Relaxed structures: Sc4InN5

Biaxial strain was applied to Sc4InN5 in the (0001) plane. Positive strain is tensile. Indices refer to the conventional cell of the ordered crystal (R-3m). On the cubic axes of the simpler crystal in which Sc and In aren't told apart, (0001) is of the type {111}. The atoms and the rest of the lattice relaxed, so that the only stress is the imposed one.

Sc4InN5 (R-3m), -1.6% biaxial strain in the (0001) plane, relaxed in PBEsol (Quantum ESPRESSO):
{"group": "R-3m", "cell": {"a": 3.143, "c": 39.108}, "sites": [["In", "3b", 0, 0, 0.5], ["N", "3a", 0, 0, 0], ["N", "6c", 0, 0, 0.2022], ["N", "6c", 0, 0, 0.3994], ["Sc", "6c", 0, 0, 0.0993], ["Sc", "6c", 0, 0, 0.3003]]}

Sc4InN5 (R-3m), -0.8% biaxial strain in the (0001) plane, relaxed in PBEsol (Quantum ESPRESSO):
{"group": "R-3m", "cell": {"a": 3.169, "c": 38.953}, "sites": [["In", "3b", 0, 0, 0.5], ["N", "3a", 0, 0, 0], ["N", "6c", 0, 0, 0.2022], ["N", "6c", 0, 0, 0.3994], ["Sc", "6c", 0, 0, 0.0993], ["Sc", "6c", 0, 0, 0.3003]]}

Sc4InN5 (R-3m), +0.8% biaxial strain in the (0001) plane, relaxed in PBEsol (Quantum ESPRESSO):
{"group": "R-3m", "cell": {"a": 3.22, "c": 38.646}, "sites": [["In", "3b", 0, 0, 0.5], ["N", "3a", 0, 0, 0], ["N", "6c", 0, 0, 0.2022], ["N", "6c", 0, 0, 0.3995], ["Sc", "6c", 0, 0, 0.0994], ["Sc", "6c", 0, 0, 0.3003]]}

Sc4InN5 (R-3m), +1.6% biaxial strain in the (0001) plane, relaxed in PBEsol (Quantum ESPRESSO):
{"group": "R-3m", "cell": {"a": 3.245, "c": 38.493}, "sites": [["In", "3b", 0, 0, 0.5], ["N", "3a", 0, 0, 0], ["N", "6c", 0, 0, 0.2022], ["N", "6c", 0, 0, 0.3995], ["Sc", "6c", 0, 0, 0.0994], ["Sc", "6c", 0, 0, 0.3002]]}

Sc4InN5 (R-3m), +1.6% biaxial strain in the (0001) plane, other dimensions held, relaxed in PBEsol (Quantum ESPRESSO):
{"group": "R-3m", "cell": {"a": 3.245, "c": 38.803}, "sites": [["In", "3b", 0, 0, 0.5], ["N", "3a", 0, 0, 0], ["N", "6c", 0, 0, 0.2022], ["N", "6c", 0, 0, 0.3995], ["Sc", "6c", 0, 0, 0.0994], ["Sc", "6c", 0, 0, 0.3002]]}
